Relaxed structures: CaTiNi2

In CaTiNi2, every Ni atom was replaced by Cu, Pd or Ir. Each began in the structure of CaTiNi2, and the atoms and the lattice relaxed within its symmetry.

CaTiNi2 (P4/mmm), relaxed in PBEsol (our DFT code):
{"group": "P4/mmm", "cell": {"a": 3.071, "c": 6.742}, "sites": [["Ca", "1a", 0, 0, 0], ["Ni", "2h", 0.5, 0.5, 0.3127], ["Ti", "1b", 0, 0, 0.5]]}

CaTiNi2 (P4/mmm), relaxed in LDA (Quantum ESPRESSO):
{"group": "P4/mmm", "cell": {"a": 3.03, "c": 6.646}, "sites": [["Ca", "1a", 0, 0, 0], ["Ni", "2h", 0.5, 0.5, 0.3115], ["Ti", "1b", 0, 0, 0.5]]}

CaTiCu2 (P4/mmm), spin-polarized, relaxed in PBEsol (our DFT code):
{"group": "P4/mmm", "cell": {"a": 3.192, "c": 6.731}, "sites": [["Ca", "1a", 0, 0, 0], ["Cu", "2h", 0.5, 0.5, 0.3081], ["Ti", "1b", 0, 0, 0.5]]}

CaTiCu2 (P4/mmm), spin-polarized, relaxed in LDA (Quantum ESPRESSO):
{"group": "P4/mmm", "cell": {"a": 3.145, "c": 6.624}, "sites": [["Ca", "1a", 0, 0, 0], ["Cu", "2h", 0.5, 0.5, 0.3075], ["Ti", "1b", 0, 0, 0.5]]}

CaTiPd2 (P4/mmm), relaxed in PBEsol (our DFT code):
{"group": "P4/mmm", "cell": {"a": 3.209, "c": 7.069}, "sites": [["Ca", "1a", 0, 0, 0], ["Pd", "2h", 0.5, 0.5, 0.3022], ["Ti", "1b", 0, 0, 0.5]]}

CaTiPd2 (P4/mmm), relaxed in LDA (Quantum ESPRESSO):
{"group": "P4/mmm", "cell": {"a": 3.168, "c": 6.981}, "sites": [["Ca", "1a", 0, 0, 0], ["Pd", "2h", 0.5, 0.5, 0.3005], ["Ti", "1b", 0, 0, 0.5]]}

CaTiIr2 (P4/mmm), relaxed in PBEsol (our DFT code):
{"group": "P4/mmm", "cell": {"a": 3.049, "c": 7.186}, "sites": [["Ca", "1a", 0, 0, 0], ["Ir", "2h", 0.5, 0.5, 0.2932], ["Ti", "1b", 0, 0, 0.5]]}

CaTiIr2 (P4/mmm), relaxed in LDA (Quantum ESPRESSO):
{"group": "P4/mmm", "cell": {"a": 3.024, "c": 7.109}, "sites": [["Ca", "1a", 0, 0, 0], ["Ir", "2h", 0.5, 0.5, 0.2922], ["Ti", "1b", 0, 0, 0.5]]}

CaTiPd2 (P4/mmm), held on the lattice of CaTiNi2, relaxed in r2SCAN (our DFT code):
{"group": "P4/mmm", "cell": {"a": 3.091, "c": 6.811}, "sites": [["Ca", "1a", 0, 0, 0], ["Pd", "2h", 0.5, 0.5, 0.2913], ["Ti", "1b", 0, 0, 0.5]]}

CaTiPd2 (P4/mmm), held on the lattice of CaTiNi2, relaxed in PBEsol (our DFT code):
{"group": "P4/mmm", "cell": {"a": 3.072, "c": 6.742}, "sites": [["Ca", "1a", 0, 0, 0], ["Pd", "2h", 0.5, 0.5, 0.2895], ["Ti", "1b", 0, 0, 0.5]]}

CaTiPd2 (P4/mmm), held on the lattice of CaTiNi2, relaxed in LDA (Quantum ESPRESSO):
{"group": "P4/mmm", "cell": {"a": 3.03, "c": 6.646}, "sites": [["Ca", "1a", 0, 0, 0], ["Pd", "2h", 0.5, 0.5, 0.2861], ["Ti", "1b", 0, 0, 0.5]]}
